Computed properties of TaNbSi2P2 (P4mm)

The starting structure is a calculated one from the Open Quantum Materials Database.

How was it computed?
The geometry is from PBEsol (420 eV cutoff) under symmetry constraints. Values from the machine-learned potential PET-OMAD-S follow a separate relaxation.

Computing times, on virtual CPUs of a shared AMD EPYC server
Method | k-points | One run
PBEsol | 11×11×5 | 20 s on 1 CPU
r2SCAN | 11×11×5 | 44 s on 1 CPU
HSE06 | 9×9×4 | 64 s on 2 CPUs
PET-OMAD-S | n/a | under 1 s on 1 CPU
PBEsol+DMFT (w2dynamics) | 14×14×6 | not given
One run is the wall time to compute the 6-atom cell from scratch, at fixed geometry with those k-points, plus any analysis of its bands, orbitals and charges, which differs between methods. DMFT's k-points and times are for primitive cells, which can have fewer atoms, and one run covers its bands and all the iterations of its loop.

The formation energy's elemental references include orthorhombic P. The plasma energy is the unscreened one, from the bands' slopes on the Fermi surface, which was sampled on a fine grid of its own, and not on the k-mesh. It is not the plasmon's energy, which is shifted by transitions between bands. Among metals that have been measured, Drude fits to optical data mostly come within 10% of such values for simple and noble metals. They are up to about 40% lower for transition metals and their compounds, and lower still for strongly correlated ones. The mean over directions is a root mean square. Spin-orbit coupling can matter with Ta: in tests on metals with 5d elements, it lowered the plasma energy by 5% typically and 17% at most. The resistivity is only the part that phonons cause in a perfect, ordered crystal, by the Boltzmann equation with harmonic phonons and no thermal expansion. In tests, half of 74 compounds measured 1.1 to 2 times r2SCAN's value, or 1.2 to 2.1 times PBEsol's, in part from their defects. A quarter measured more, carbides often several times as much, and a few about a third less than was computed. Spin-orbit coupling is left out, and can matter with Ta: in tests with Ta, W, Re, Ir and Pt, leaving it out put the resistivity 4 to 36% low. The mean over directions is the inverse of the mean conductivity, and is near a polycrystal's value.

Where are the atoms?
data_TaNbSi2P2
_symmetry_space_group_name_H-M 'P4mm'
_symmetry_Int_Tables_number 99
_cell_length_a 3.398
_cell_length_b 3.398
_cell_length_c 7.703
_cell_angle_alpha 90
_cell_angle_beta 90
_cell_angle_gamma 90
loop_
_atom_site_label
_atom_site_fract_x
_atom_site_fract_y
_atom_site_fract_z
Si1 0 0.5 0.7357
P1 0 0 0.3411
P2 0.5 0.5 0.1291
Nb1 0.5 0.5 0.4711
Ta1 0 0 0.0001

What does the calculation predict?
Formation energy (eV/atom): PBEsol gives −0.752, PET-OMAD-S gives −0.756
Volume per atom (Å³): PBEsol gives 14.83, PET-OMAD-S gives 14.83
Resistivity from phonons at 300 K (mean over directions), in μΩ cm: PBEsol gives 43.9
Drude plasma energy (mean over directions), in eV: PBEsol gives 2.59

It has no band gap in PBEsol, and the states at the Fermi level are mainly Nb d and Ta d. It has none in HSE06 either. Dynamical mean-field theory (PBEsol+DMFT in w2dynamics; U = 3 eV and J = 0.48 eV on Nb d; a static U of 2 eV on P p) describes the paramagnet at 600 K. Such results depend on U and J, and some true Mott insulators stay metals. The paramagnet is a Fermi liquid. It has a mass enhancement of 1.0 and no large unscreened d moment.

What is known of its stability?
At 0 K, PBEsol finds no imaginary vibration in a supercell of 192 atoms.